Relaxed structures: Ge

Films of Ge with (0001) faces were cut to different thicknesses. Each has the bulk's composition, and bare surfaces. The in-plane lattice was held at the bulk's, and all atoms relaxed.

The (0001) surface of Ge (P63/mmc), 5.0 Å film, relaxed in PBEsol (Quantum ESPRESSO):
2
Lattice="2.9126 0 0 -1.4563 2.5224 0 0 0 15.4953" pbc="T T F"
Ge 1.456 0.841 6.633
Ge 0 1.682 8.863

The (0001) surface of Ge (P63/mmc), 5.0 Å film, relaxed in LDA (VASP):
2
Lattice="2.9022 0 0 -1.4511 2.5133 0 0 0 15.4953" pbc="T T F"
Ge 1.451 0.838 6.634
Ge 0 1.676 8.862

The (0001) surface of Ge (P63/mmc), 7.5 Å film, relaxed in PBEsol (Quantum ESPRESSO):
3
Lattice="2.9126 0 0 -1.4563 2.5224 0 0 0 17.9905" pbc="T T F"
Ge 1.456 0.841 6.552
Ge 0 1.682 8.995
Ge 1.456 0.841 11.439

The (0001) surface of Ge (P63/mmc), 7.5 Å film, relaxed in LDA (VASP):
3
Lattice="2.9022 0 0 -1.4511 2.5133 0 0 0 17.9905" pbc="T T F"
Ge 1.451 0.838 6.547
Ge 0 1.676 8.995
Ge 1.451 0.838 11.444

The (0001) surface of Ge (P63/mmc), 7.5 Å film, relaxed in r2SCAN (GPAW):
3
Lattice="2.9199 0 0 -1.4599 2.5287 0 0 0 17.9905" pbc="T T F"
Ge 1.46 0.843 6.531
Ge 0 1.686 8.995
Ge 1.46 0.843 11.459

The (0001) surface of Ge (P63/mmc), 10.0 Å film, relaxed in PBEsol (Quantum ESPRESSO):
4
Lattice="2.9126 0 0 -1.4563 2.5224 0 0 0 20.4858" pbc="T T F"
Ge 1.456 0.841 6.56
Ge 0 1.682 8.852
Ge 1.456 0.841 11.634
Ge 0 1.682 13.926

The (0001) surface of Ge (P63/mmc), 10.0 Å film, relaxed in LDA (VASP):
4
Lattice="2.9022 0 0 -1.4511 2.5133 0 0 0 20.4858" pbc="T T F"
Ge 1.451 0.838 6.58
Ge 0 1.676 8.876
Ge 1.451 0.838 11.61
Ge 0 1.676 13.906

The (0001) surface of Ge (P63/mmc), 10.0 Å film, relaxed in r2SCAN (GPAW):
4
Lattice="2.9199 0 0 -1.4599 2.5287 0 0 0 20.4858" pbc="T T F"
Ge 1.46 0.843 6.285
Ge 0 1.686 8.524
Ge 1.46 0.843 11.962
Ge 0 1.686 14.201

The (0001) surface of Ge (P63/mmc), 12.5 Å film, relaxed in PBEsol (Quantum ESPRESSO):
5
Lattice="2.9126 0 0 -1.4563 2.5224 0 0 0 22.9811" pbc="T T F"
Ge 1.456 0.841 6.596
Ge 0 1.682 8.949
Ge 1.456 0.841 11.491
Ge 0 1.682 14.032
Ge 1.456 0.841 16.385

The (0001) surface of Ge (P63/mmc), 12.5 Å film, relaxed in LDA (VASP):
5
Lattice="2.9022 0 0 -1.4511 2.5133 0 0 0 22.9811" pbc="T T F"
Ge 1.451 0.838 6.607
Ge 0 1.676 8.958
Ge 1.451 0.838 11.491
Ge 0 1.676 14.023
Ge 1.451 0.838 16.374
